Relaxed structures: LiTbSe2

Films of LiTbSe2 with (11-20) faces were cut to different thicknesses. Each has the bulk's composition, and bare surfaces. The in-plane lattice was held at the bulk's, and all atoms relaxed.

LiTbSe2 (R-3m), spin-polarized, relaxed in PBEsol:
{"group": "R-3m", "cell": {"a": 4.03, "c": 19.092}, "sites": [["Li", "3a", 0, 0, 0], ["Se", "6c", 0, 0, 0.2519], ["Tb", "3b", 0, 0, 0.5]]}

LiTbSe2 (R-3m), spin-polarized, relaxed in r2SCAN:
{"group": "R-3m", "cell": {"a": 4.071, "c": 19.493}, "sites": [["Li", "3a", 0, 0, 0], ["Se", "6c", 0, 0, 0.2508], ["Tb", "3b", 0, 0, 0.5]]}

The (11-20) surface of LiTbSe2 (R-3m), 4.0 Å film, spin-polarized, relaxed in PBEsol:
8
Lattice="6.776 0.0001 0 -2.3973 6.5561 0 0 0 15.0151" pbc="T T F"
Se 1.14 1.579 6.383
Se 3.238 4.977 6.383
Tb 3.388 0 6.853
Li -1.199 3.278 7.053
Li 0 0 7.962
Tb 2.189 3.278 8.162
Se 4.437 1.699 8.632
Se -0.058 4.857 8.632

The (11-20) surface of LiTbSe2 (R-3m), 4.0 Å film, spin-polarized, relaxed in r2SCAN:
8
Lattice="6.9097 0.0242 0 -2.4213 6.6217 0 0 0 15.0151" pbc="T T F"
Se 1.187 1.583 6.381
Se 3.302 5.063 6.381
Tb 3.455 0.012 6.867
Li -1.211 3.311 7.099
Li 0 0 7.916
Tb 2.244 3.323 8.148
Se 4.512 1.752 8.634
Se -0.024 4.894 8.634

The (11-20) surface of LiTbSe2 (R-3m), 6.0 Å film, spin-polarized, relaxed in PBEsol:
12
Lattice="6.776 0.0001 0 -2.3973 6.5561 0 0 0 17.0301" pbc="T T F"
Se 1.166 1.609 6.479
Se 3.213 4.947 6.479
Tb 3.388 0 6.62
Li -1.199 3.278 6.847
Li 0 0 8.515
Se 4.543 1.641 8.515
Tb 2.189 3.278 8.515
Se -0.164 4.915 8.515
Li -1.199 3.278 10.183
Tb 3.388 0 10.41
Se 1.166 1.609 10.552
Se 3.213 4.947 10.552

The (11-20) surface of LiTbSe2 (R-3m), 6.0 Å film, spin-polarized, relaxed in r2SCAN:
12
Lattice="6.9097 0.0242 0 -2.4213 6.6217 0 0 0 17.0301" pbc="T T F"
Se 1.233 1.604 6.451
Se 3.255 5.042 6.451
Tb 3.455 0.012 6.613
Li -1.211 3.311 6.85
Li 0 0 8.515
Se 4.637 1.685 8.515
Tb 2.244 3.323 8.515
Se -0.149 4.961 8.515
Li -1.211 3.311 10.18
Tb 3.455 0.012 10.417
Se 1.233 1.604 10.579
Se 3.255 5.042 10.579

The (11-20) surface of LiTbSe2 (R-3m), 8.1 Å film, spin-polarized, relaxed in PBEsol:
16
Lattice="6.776 0.0001 0 -2.3973 6.5561 0 0 0 19.0452" pbc="T T F"
Se 1.149 1.594 6.419
Se 3.229 4.962 6.419
Tb 3.388 0 6.691
Li -1.199 3.278 6.956
Li 0 0 8.156
Tb 2.189 3.278 8.334
Se 4.513 1.624 8.553
Se -0.134 4.932 8.553
Se 1.064 1.654 10.492
Se 3.314 4.902 10.492
Tb 3.388 0 10.711
Li -1.199 3.278 10.889
Li 0 0 12.089
Tb 2.189 3.278 12.354
Se 4.428 1.684 12.626
Se -0.049 4.872 12.626
